Relaxed structures: NbNi2Al

In NbNi2Al, every Nb atom was replaced by Ti, Mo or W. Each began in the structure of NbNi2Al, and the atoms and the lattice relaxed within its symmetry.

NbNi2Al (P63/mmc), relaxed in WC (GPAW):
{"group": "P6_3/mmc", "cell": {"a": 4.015, "c": 7.635}, "sites": [["Al", "2a", 0, 0, 0], ["Nb", "2c", "1/3", "2/3", 0.25], ["Ni", "4f", "1/3", "2/3", 0.5861]]}

NbNi2Al (P63/mmc), relaxed in OFR2 (VASP):
{"group": "P6_3/mmc", "cell": {"a": 4.005, "c": 7.641}, "sites": [["Al", "2a", 0, 0, 0], ["Nb", "2c", "1/3", "2/3", 0.25], ["Ni", "4f", "1/3", "2/3", 0.5861]]}

TiNi2Al (P63/mmc), relaxed in WC (GPAW):
{"group": "P6_3/mmc", "cell": {"a": 3.99, "c": 7.536}, "sites": [["Al", "2a", 0, 0, 0], ["Ni", "4f", "1/3", "2/3", 0.5868], ["Ti", "2c", "1/3", "2/3", 0.25]]}

TiNi2Al (P63/mmc), relaxed in OFR2 (VASP):
{"group": "P6_3/mmc", "cell": {"a": 3.978, "c": 7.557}, "sites": [["Al", "2a", 0, 0, 0], ["Ni", "4f", "1/3", "2/3", 0.5869], ["Ti", "2c", "1/3", "2/3", 0.25]]}

MoNi2Al (P63/mmc), relaxed in PBEsol (our DFT code):
{"group": "P6_3/mmc", "cell": {"a": 3.972, "c": 7.444}, "sites": [["Al", "2a", 0, 0, 0], ["Mo", "2c", "1/3", "2/3", 0.25], ["Ni", "4f", "1/3", "2/3", 0.5871]]}

MoNi2Al (P63/mmc), relaxed in WC (GPAW):
{"group": "P6_3/mmc", "cell": {"a": 3.98, "c": 7.463}, "sites": [["Al", "2a", 0, 0, 0], ["Mo", "2c", "1/3", "2/3", 0.25], ["Ni", "4f", "1/3", "2/3", 0.5873]]}

MoNi2Al (P63/mmc), relaxed in OFR2 (VASP):
{"group": "P6_3/mmc", "cell": {"a": 3.97, "c": 7.459}, "sites": [["Al", "2a", 0, 0, 0], ["Mo", "2c", "1/3", "2/3", 0.25], ["Ni", "4f", "1/3", "2/3", 0.5875]]}

WNi2Al (P63/mmc), relaxed in PBEsol (our DFT code):
{"group": "P6_3/mmc", "cell": {"a": 3.968, "c": 7.451}, "sites": [["Al", "2a", 0, 0, 0], ["Ni", "4f", "1/3", "2/3", 0.588], ["W", "2c", "1/3", "2/3", 0.25]]}

WNi2Al (P63/mmc), relaxed in WC (GPAW):
{"group": "P6_3/mmc", "cell": {"a": 3.976, "c": 7.47}, "sites": [["Al", "2a", 0, 0, 0], ["Ni", "4f", "1/3", "2/3", 0.5882], ["W", "2c", "1/3", "2/3", 0.25]]}

WNi2Al (P63/mmc), relaxed in OFR2 (VASP):
{"group": "P6_3/mmc", "cell": {"a": 3.966, "c": 7.46}, "sites": [["Al", "2a", 0, 0, 0], ["Ni", "4f", "1/3", "2/3", 0.5884], ["W", "2c", "1/3", "2/3", 0.25]]}
